Hexagonal Ni3Ge2 from first principles

The starting structure is that of Co3Ge2 (P-6m2), with Co replaced by Ni.

Method
Quantum ESPRESSO relaxed the cell in PBEsol, with GBRV 1.5 ultrasoft PBEsol pseudopotentials, cutoffs of 45 Ry for the orbitals and 360 Ry for the density, and Gaussian smearing of 0.1 eV. A copy was also relaxed with the machine-learned potential PET-OMat-S.

Computing times, on virtual CPUs of a shared server
Method | k-points | One run
PBEsol (Quantum ESPRESSO) | 10×10×7 | 59 s on 4 CPUs
PET-OMat-S | n/a | under 1 s on 1 CPU
One run is the wall time to compute the 5-atom cell from scratch, at fixed geometry with those k-points, plus any analysis of its bands, orbitals and charges, which differs between methods.

The density of states is a broadened average over interpolated bands, and can be 20% or more from the value at the Fermi level itself. The properties listed below are for a state with no moment on Ni.

Properties
Property | PBEsol | PET-OMat-S
Formation energy (eV/atom) | −0.311 | −0.263
Volume per atom (Å³) | 12.64 | 13.16
Bulk modulus (GPa) | n/a | 158
Density of states at E_F (states/eV per atom) | 0.47 | n/a
Shear modulus (GPa) | n/a | 50
Debye temperature from elasticity (K) | n/a | 352
Highest phonon at Γ (cm⁻¹) | n/a | 328

It has no band gap in PBEsol, and the states at the Fermi level are mainly Ni d.

Stability
At 0 K, PBEsol in the program VASP finds no imaginary vibration at the zone centre.

Structure
data_Ni3Ge2
_symmetry_space_group_name_H-M 'P-6m2'
_symmetry_Int_Tables_number 187
_cell_length_a 3.871
_cell_length_b 3.871
_cell_length_c 4.869
_cell_angle_alpha 90
_cell_angle_beta 90
_cell_angle_gamma 120
loop_
_atom_site_label
_atom_site_fract_x
_atom_site_fract_y
_atom_site_fract_z
Ni1 0.6667 0.3333 0.2453
Ni2 0 0 0.5
Ge1 0 0 0
Ge2 0.3333 0.6667 0.5